HfSnSi2O8 (I-4m2)

This crystal was modelled from HfZrSi2O8 (I-4m2; itself made from HfSiO4 by substitution) by replacing Zr by Sn.

PBE: plane-wave DFT (VASP), gave the structure
HSE06: hybrid DFT (VASP), at the PBE geometry
MACE-MPA-0: machine-learned potential, relaxed for itself
r2SCAN: meta-GGA DFT (GPAW), at the PBE geometry

The crystal is tetragonal (I-4m2). Its primitive cell in extended XYZ format, in Å:
12
Lattice="-3.3041 3.3041 3.0275 3.3041 -3.3041 3.0275 3.3041 3.3041 -3.0275" pbc="T T T"
O 3.304 2.075 -1.089
O 4.512 0 0.398
O 2.096 0 0.398
O 0 1.229 1.938
O 2.075 3.304 1.089
O 3.304 1.208 2.63
O 3.304 -1.208 2.63
O 1.229 0 4.117
Si 3.304 0 1.514
Si 0 0 3.027
Sn 0 0 0
Hf 0 3.304 1.514

Hf has 8 O at 2.12 to 2.26 Å; Si has 4 O at 1.64 Å; Sn has 8 O at 2.13 to 2.30 Å.

Property | Method and value
Band gap (eV) | PBE gives 2.63, HSE06 gives 4.38, r2SCAN gives 3.33
Formation energy (eV/atom) | PBE gives −2.635, MACE-MPA-0 gives −2.790
Volume per atom (Å³) | PBE gives 11.02, MACE-MPA-0 gives 10.99
Mean static permittivity | PBE gives 12.4
Bulk modulus (GPa) | PBE gives 198, MACE-MPA-0 gives 205
Harmonic-mean electron mass (m_e) | PBE gives 0.413
Harmonic-mean hole mass (m_e) | PBE gives 2.35

In PBE the gap is direct; the valence edge is mainly O p; the conduction edge is mainly Sn s and O p.

At 0 K, PBE finds no imaginary vibration at the zone centre.

Computing times, on virtual CPUs of a shared server
Method | k-points | One run
PBE (VASP) | 5×5×5 | not given
r2SCAN (GPAW) | 5×5×5 | 8.5 min on 4 CPUs
HSE06 (VASP) | 3×3×3 | not given
MACE-MPA-0 | n/a | under 1 s on 1 CPU
One run is the wall time to compute the 12-atom cell from scratch, at fixed geometry with those k-points, plus any analysis of its bands, orbitals and charges, which differs between methods.